Relaxed structures: MgIrP

Films of MgIrP with (100) faces were cut to different thicknesses. Each has the bulk's composition, and bare surfaces. Indices refer to the conventional cell of the ordered crystal (Pnma). The in-plane lattice was held at the bulk's, and all atoms relaxed.

The (100) surface of MgIrP (Pnma), 6.4 Å film, relaxed in r2SCAN:
12
Lattice="3.8872 0 0 0 7.1565 0 0 0 18.8476" pbc="T T F"
P 0.972 0 5.978
Ir 2.915 7.04 7.078
Mg 2.915 2.278 7.791
Mg 0.972 5.15 7.837
Ir 0.972 0.559 9.197
P 2.915 6.442 9.289
P 0.972 2.864 9.559
Ir 2.915 4.138 9.651
Mg 2.915 1.572 11.011
Mg 0.972 5.857 11.057
Ir 0.972 3.462 11.77
P 2.915 3.578 12.869

The (100) surface of MgIrP (Pnma), 6.4 Å film, relaxed in PBEsol:
12
Lattice="3.8938 0 0 0 7.1265 0 0 0 18.8476" pbc="T T F"
P 0.973 0.065 6.041
Ir 2.92 6.99 7.12
Mg 2.92 2.295 7.734
Mg 0.973 5.097 7.838
Ir 0.973 0.534 9.165
P 2.92 6.399 9.331
P 0.973 2.836 9.517
Ir 2.92 4.097 9.683
Mg 2.92 1.534 11.01
Mg 0.973 5.859 11.114
Ir 0.973 3.426 11.728
P 2.92 3.628 12.807

The (100) surface of MgIrP (Pnma), 9.5 Å film, relaxed in r2SCAN:
18
Lattice="3.8872 0 0 0 7.1565 0 0 0 22.0292" pbc="T T F"
P 0.972 6.753 5.915
Ir 2.915 6.651 6.981
Mg 2.915 1.967 7.815
Mg 0.972 4.851 7.933
Ir 0.972 0.4 8.948
P 2.915 6.2 9.215
P 0.972 2.594 9.629
Ir 2.915 3.868 9.933
Mg 2.915 1.198 10.9
Mg 0.972 5.959 11.129
Ir 0.972 3.288 12.097
P 2.915 4.562 12.4
P 0.972 0.957 12.814
Ir 2.915 6.757 13.081
Mg 2.915 2.306 14.096
Mg 0.972 5.189 14.214
Ir 0.972 0.506 15.048
P 2.915 0.403 16.114

The (100) surface of MgIrP (Pnma), 9.5 Å film, relaxed in PBEsol:
18
Lattice="3.8938 0 0 0 7.1265 0 0 0 22.0292" pbc="T T F"
P 0.973 6.869 5.976
Ir 2.92 6.682 7.014
Mg 2.92 2.054 7.767
Mg 0.973 4.821 7.875
Ir 0.973 0.392 8.936
P 2.92 6.191 9.235
P 0.973 2.602 9.639
Ir 2.92 3.895 9.978
Mg 2.92 1.203 10.902
Mg 0.973 5.924 11.127
Ir 0.973 3.232 12.051
P 2.92 4.525 12.391
P 0.973 0.936 12.794
Ir 2.92 6.735 13.093
Mg 2.92 2.306 14.154
Mg 0.973 5.072 14.262
Ir 0.973 0.444 15.015
P 2.92 0.258 16.053

The (100) surface of MgIrP (Pnma), 12.7 Å film, relaxed in r2SCAN:
24
Lattice="3.8872 0 0 0 7.1565 0 0 0 25.2108" pbc="T T F"
P 0.972 6.953 5.903
Ir 2.915 6.858 6.974
Mg 2.915 2.148 7.835
Mg 0.972 5.027 7.92
Ir 0.972 0.523 8.974
P 2.915 6.376 9.202
P 0.972 2.731 9.639
Ir 2.915 4.099 9.9
Mg 2.915 1.36 10.953
Mg 0.972 6.092 11.162
Ir 0.972 3.266 12.013
P 2.915 4.661 12.284
P 0.972 1.083 12.926
Ir 2.915 6.844 13.197
Mg 2.915 2.514 14.049
Mg 0.972 4.938 14.258
Ir 0.972 0.521 15.31
P 2.915 6.309 15.572
P 0.972 2.798 16.009
Ir 2.915 4.101 16.237
Mg 2.915 1.449 17.291
Mg 0.972 5.726 17.376
Ir 0.972 3.28 18.237
P 2.915 3.375 19.307

The (100) surface of MgIrP (Pnma), 12.7 Å film, relaxed in PBEsol:
24
Lattice="3.8938 0 0 0 7.1265 0 0 0 25.2108" pbc="T T F"
P 0.973 7.038 5.98
Ir 2.92 6.84 7.017
Mg 2.92 2.202 7.766
Mg 0.973 4.959 7.865
Ir 0.973 0.496 8.957
P 2.92 6.329 9.233
P 0.973 2.717 9.635
Ir 2.92 4.068 9.968
Mg 2.92 1.337 10.939
Mg 0.973 6.04 11.155
Ir 0.973 3.243 12.009
P 2.92 4.617 12.308
P 0.973 1.054 12.903
Ir 2.92 6.806 13.201
Mg 2.92 2.477 14.055
Mg 0.973 4.9 14.271
Ir 0.973 0.505 15.243
P 2.92 6.28 15.576
P 0.973 2.766 15.978
Ir 2.92 4.059 16.254
Mg 2.92 1.396 17.346
Mg 0.973 5.765 17.445
Ir 0.973 3.277 18.193
P 2.92 3.475 19.231
